Relaxed structures: Nb2CSe2

Sheets with different numbers of (0001) layers were taken from layered Nb2CSe2, stacked as in the bulk. Indices refer to the conventional cell of the ordered crystal (P-3m1). Each sheet stands free in vacuum, and its atoms and in-plane lattice relaxed.

Nb2CSe2 (P-3m1), relaxed in vdW-DF-C09 (SIESTA):
{"group": "P-3m1", "cell": {"a": 3.31, "c": 9.073}, "sites": [["C", "1a", 0, 0, 0], ["Nb", "2d", "1/3", "2/3", 0.1276], ["Se", "2d", "1/3", "2/3", 0.6721]]}

A sheet of Nb2CSe2 (P-3m1), 1 layer, relaxed in r2SCAN+D3(BJ) (our DFT code):
5
Lattice="3.318 0 0 -1.659 2.8735 0 0 0 18.9873" pbc="T T F"
Se 0 1.916 6.545
Nb 1.659 0.958 8.334
C 0 0 9.494
Nb 0 1.916 10.654
Se 1.659 0.958 12.443

A sheet of Nb2CSe2 (P-3m1), 1 layer, relaxed in rVV10 (our DFT code):
5
Lattice="3.3548 0 0 -1.6774 2.9053 0 0 0 18.9873" pbc="T T F"
Se 0 1.937 6.498
Nb 1.677 0.968 8.325
C 0 0 9.494
Nb 0 1.937 10.662
Se 1.677 0.968 12.489

A sheet of Nb2CSe2 (P-3m1), 1 layer, relaxed in vdW-DF-C09 (SIESTA):
5
Lattice="3.3087 0 0 -1.6543 2.8654 0 0 0 18.9873" pbc="T T F"
Se 0 1.91 6.519
Nb 1.654 0.955 8.338
C 0 0 9.494
Nb 0 1.91 10.65
Se 1.654 0.955 12.468

A sheet of Nb2CSe2 (P-3m1), 2 layers, relaxed in r2SCAN+D3(BJ) (our DFT code):
10
Lattice="3.3177 0 0 -1.6589 2.8732 0 0 0 28.1337" pbc="T T F"
Se 0 1.915 6.598
Nb 1.659 0.958 8.387
C 0 0 9.545
Nb 0 1.915 10.706
Se 1.659 0.958 12.491
Se 0 1.915 15.642
Nb 1.659 0.958 17.427
C 0 0 18.589
Nb 0 1.915 19.747
Se 1.659 0.958 21.536

A sheet of Nb2CSe2 (P-3m1), 2 layers, relaxed in rVV10 (our DFT code):
10
Lattice="3.356 0 0 -1.678 2.9064 0 0 0 28.1337" pbc="T T F"
Se 0 1.938 6.493
Nb 1.678 0.969 8.32
C 0 0 9.487
Nb 0 1.938 10.657
Se 1.678 0.969 12.483
Se 0 1.938 15.651
Nb 1.678 0.969 17.477
C 0 0 18.646
Nb 0 1.938 19.814
Se 1.678 0.969 21.64

A sheet of Nb2CSe2 (P-3m1), 2 layers, relaxed in vdW-DF-C09 (SIESTA):
10
Lattice="3.3091 0 0 -1.6545 2.8658 0 0 0 28.1337" pbc="T T F"
Se 0 1.911 6.559
Nb 1.655 0.955 8.377
C 0 0 9.533
Nb 0 1.911 10.69
Se 1.655 0.955 12.508
Se 0 1.911 15.625
Nb 1.655 0.955 17.443
C 0 0 18.601
Nb 0 1.911 19.757
Se 1.655 0.955 21.574
